Relaxed structures: Sr2MnO4

One point defect at a time was put into Sr2MnO4: Mn vacancy; O interstitial. The perfect cell has 28 atoms. Its lattice was held, and the atoms relaxed.

Sr2MnO4 (I4/mmm), spin-polarized, relaxed in PBEsol (Quantum ESPRESSO):
{"group": "I4/mmm", "cell": {"a": 3.752, "c": 12.427}, "sites": [["Mn", "2a", 0, 0, 0], ["O", "4c", 0, 0.5, 0], ["O", "4e", 0, 0, 0.1562], ["Sr", "4e", 0, 0, 0.3556]]}

A neutral Mn vacancy in Sr2MnO4 (I4/mmm), 28-atom cell, spin-polarized, relaxed in PBEsol (Quantum ESPRESSO):
{"group": "C2/m", "cell": {"a": 10.614, "b": 10.613, "c": 6.756, "beta": 113.13}, "sites": [["Mn", "2b", 0, 0.5, 0], ["Mn", "4e", 0.25, 0.25, 0], ["O", "4i", 0.0741, 0.5, 0.3047], ["O", "4i", 0.0927, 0, 0.3581], ["O", "8j", 0.1249, 0.3752, 0.0008], ["O", "8j", 0.134, 0.1348, 0.0031], ["O", "8j", 0.1707, 0.2506, 0.6882], ["Sr", "4i", 0.1711, 0, 0.7286], ["Sr", "4i", 0.1848, 0.5, 0.7074], ["Sr", "8j", 0.0719, 0.2413, 0.2869]]}

A neutral O interstitial in Sr2MnO4 (I4/mmm), 28-atom cell, spin-polarized, relaxed in PBEsol (Quantum ESPRESSO):
29
Lattice="0 -6.2134 -2.6534 5.3063 0 5.3069 -5.3063 0 5.3069" pbc="T T T"
Mn -2.608 -6.198 -0.006
Sr 0.043 -4.441 -0.034
O 0.044 -1.947 -0.045
O -0.011 -4.281 2.496
Sr -0.004 -1.789 2.461
Mn -5.279 -6.199 2.644
Mn 0.022 -6.111 2.635
Sr -2.624 -4.414 2.642
O -2.658 -1.943 2.609
O 2.73 -1.921 2.583
Sr 2.659 -4.386 2.665
O -3.945 -6.209 3.956
O -1.298 -6.171 3.97
O 4.008 -6.194 3.957
O 1.361 -6.114 3.977
O -1.28 -0.118 3.968
O -3.939 0 3.984
O 1.346 -0.03 3.976
O 3.979 -0.028 4.001
O 0.623 -2.557 4.529
O -2.639 -4.275 5.321
Sr -2.638 -1.797 5.288
Sr 2.722 -1.801 5.314
Sr -0.02 -4.553 5.376
O 2.793 -4.311 5.37
O -0.073 -1.855 5.584
O 0.023 -4.277 7.953
Sr 0.044 -1.797 8.033
Mn -2.64 -0.016 7.959
